Computed properties of Ag3Co3Sn2 (R3m)

Ag3Co3Sn2 was built from Ag3Cu3Sn2 (R3m; itself made from Cu3Sn by substitution) by replacing Cu by Co.

VASP relaxed the cell in PBE, with PBE PAW potentials (Co, Ag, Sn_d), a 500 eV cutoff, Gaussian smearing of 0.1 eV. A copy was also relaxed with the machine-learned potential SevenNet-l3i5.

Computing times, on virtual CPUs of a shared server
Method | k-points | One run
PBE (VASP) | 9×9×9 | 4.2 min on 6 CPUs
SevenNet-l3i5 | n/a | under 1 s on 1 CPU
One run is the wall time to compute the 8-atom cell from scratch, at fixed geometry with those k-points, plus any analysis of its bands, orbitals and charges, which differs between methods.

The density of states is a broadened average over interpolated bands, and can be 20% or more from the value at the Fermi level itself. The orbitals' densities at the program's own Fermi level add up to more than the PBE density of states. Two such values in three are over 10% too low, and some by half. The spins were started parallel, and another order may lie lower.

Trigonal, R3m (No. 160, hexagonal axes), with a = 4.449 Å, c = 22.216 Å
Co 3a (0, 0, 0.1278), 3a (0, 0, 0.3730), 3a (0, 0, 0.8738)
Ag 3a (0, 0, 0.7521), 3a (0, 0, 0.2470), 3a (0, 0, 0.6237)
Sn 3a (0, 0, 0.0095), 3a (0, 0, 0.4931)

At 0 K, SevenNet-l3i5 finds almost no stiffness against one strain. In PBE it is unstable against its elements.

Property | PBE | SevenNet-l3i5
Formation energy (eV/atom) | 0.214 | 0.165
Spin moment per atom (μB) | 0.34 | n/a
Volume per atom (Å³) | 15.87 | 15.87
Density of states at E_F (states/eV per atom) | 0.71 | n/a

It has no band gap in PBE, and the states at the Fermi level are mainly Co d. Local-orbital PBE in the program CP2K has no result, as it didn't converge within the allowed steps.